Relaxed structures: CdHg3MgSe5

Hydrostatic pressure was applied to CdHg3MgSe5. The atoms and the lattice relaxed at each pressure.

CdHg3MgSe5 (Imm2), relaxed in r2SCAN+D4 (VASP):
{"group": "Imm2", "cell": {"a": 4.336, "b": 4.336, "c": 30.288}, "sites": [["Cd", "2b", 0, 0.5, 0.4989], ["Hg", "2b", 0, 0.5, 0.1005], ["Hg", "2b", 0, 0.5, 0.7032], ["Hg", "2b", 0, 0.5, 0.8972], ["Mg", "2b", 0, 0.5, 0.3002], ["Se", "2a", 0, 0, 0.0491], ["Se", "2a", 0, 0, 0.2548], ["Se", "2a", 0, 0, 0.4487], ["Se", "2a", 0, 0, 0.6518], ["Se", "2a", 0, 0, 0.8456]]}

CdHg3MgSe5 (Imm2), at 1.5 GPa, relaxed in r2SCAN (VASP):
{"group": "Imm2", "cell": {"a": 4.314, "b": 4.314, "c": 30.08}, "sites": [["Cd", "2b", 0, 0.5, 0.4988], ["Hg", "2b", 0, 0.5, 0.1006], ["Hg", "2b", 0, 0.5, 0.7033], ["Hg", "2b", 0, 0.5, 0.8971], ["Mg", "2b", 0, 0.5, 0.3002], ["Se", "2a", 0, 0, 0.0491], ["Se", "2a", 0, 0, 0.255], ["Se", "2a", 0, 0, 0.4486], ["Se", "2a", 0, 0, 0.6519], ["Se", "2a", 0, 0, 0.8455]]}

CdHg3MgSe5 (Imm2), at 1.5 GPa, relaxed in PBEsol (VASP):
{"group": "Imm2", "cell": {"a": 4.293, "b": 4.293, "c": 29.83}, "sites": [["Cd", "2a", 0, 0, 0.499], ["Hg", "2a", 0, 0, 0.1004], ["Hg", "2a", 0, 0, 0.7028], ["Hg", "2a", 0, 0, 0.8976], ["Mg", "2a", 0, 0, 0.3002], ["Se", "2b", 0, 0.5, 0.0491], ["Se", "2b", 0, 0.5, 0.2542], ["Se", "2b", 0, 0.5, 0.4489], ["Se", "2b", 0, 0.5, 0.6516], ["Se", "2b", 0, 0.5, 0.8462]]}

CdHg3MgSe5 (Imm2), at 3 GPa, relaxed in r2SCAN (VASP):
{"group": "Imm2", "cell": {"a": 4.284, "b": 4.284, "c": 29.753}, "sites": [["Cd", "2b", 0, 0.5, 0.4988], ["Hg", "2b", 0, 0.5, 0.1006], ["Hg", "2b", 0, 0.5, 0.7034], ["Hg", "2b", 0, 0.5, 0.8969], ["Mg", "2b", 0, 0.5, 0.3002], ["Se", "2a", 0, 0, 0.049], ["Se", "2a", 0, 0, 0.2552], ["Se", "2a", 0, 0, 0.4485], ["Se", "2a", 0, 0, 0.652], ["Se", "2a", 0, 0, 0.8452]]}

CdHg3MgSe5 (Imm2), at 3 GPa, relaxed in PBEsol (VASP):
{"group": "Imm2", "cell": {"a": 4.264, "b": 4.264, "c": 29.498}, "sites": [["Cd", "2b", 0, 0.5, 0.4989], ["Hg", "2b", 0, 0.5, 0.1004], ["Hg", "2b", 0, 0.5, 0.703], ["Hg", "2b", 0, 0.5, 0.8974], ["Mg", "2b", 0, 0.5, 0.3002], ["Se", "2a", 0, 0, 0.049], ["Se", "2a", 0, 0, 0.2545], ["Se", "2a", 0, 0, 0.4488], ["Se", "2a", 0, 0, 0.6517], ["Se", "2a", 0, 0, 0.846]]}

CdHg3MgSe5 (Imm2), at 4.5 GPa, relaxed in r2SCAN (VASP):
{"group": "Imm2", "cell": {"a": 4.259, "b": 4.259, "c": 29.436}, "sites": [["Cd", "2a", 0, 0, 0.4987], ["Hg", "2a", 0, 0, 0.1007], ["Hg", "2a", 0, 0, 0.7036], ["Hg", "2a", 0, 0, 0.8968], ["Mg", "2a", 0, 0, 0.3002], ["Se", "2b", 0, 0.5, 0.049], ["Se", "2b", 0, 0.5, 0.2554], ["Se", "2b", 0, 0.5, 0.4484], ["Se", "2b", 0, 0.5, 0.6521], ["Se", "2b", 0, 0.5, 0.845]]}

CdHg3MgSe5 (Imm2), at 4.5 GPa, relaxed in PBEsol (VASP):
{"group": "Imm2", "cell": {"a": 4.241, "b": 4.242, "c": 29.147}, "sites": [["Cd", "2a", 0, 0, 0.4988], ["Hg", "2a", 0, 0, 0.1005], ["Hg", "2a", 0, 0, 0.7032], ["Hg", "2a", 0, 0, 0.8972], ["Mg", "2a", 0, 0, 0.3003], ["Se", "2b", 0, 0.5, 0.049], ["Se", "2b", 0, 0.5, 0.2548], ["Se", "2b", 0, 0.5, 0.4487], ["Se", "2b", 0, 0.5, 0.6518], ["Se", "2b", 0, 0.5, 0.8457]]}

CdHg3MgSe5 (Imm2), at 4.5 GPa, relaxed in r2SCAN+D4 (VASP):
{"group": "Imm2", "cell": {"a": 4.249, "b": 4.249, "c": 29.3}, "sites": [["Cd", "2a", 0, 0, 0.4987], ["Hg", "2a", 0, 0, 0.1007], ["Hg", "2a", 0, 0, 0.7037], ["Hg", "2a", 0, 0, 0.8967], ["Mg", "2a", 0, 0, 0.3002], ["Se", "2b", 0, 0.5, 0.049], ["Se", "2b", 0, 0.5, 0.2555], ["Se", "2b", 0, 0.5, 0.4484], ["Se", "2b", 0, 0.5, 0.6521], ["Se", "2b", 0, 0.5, 0.8449]]}
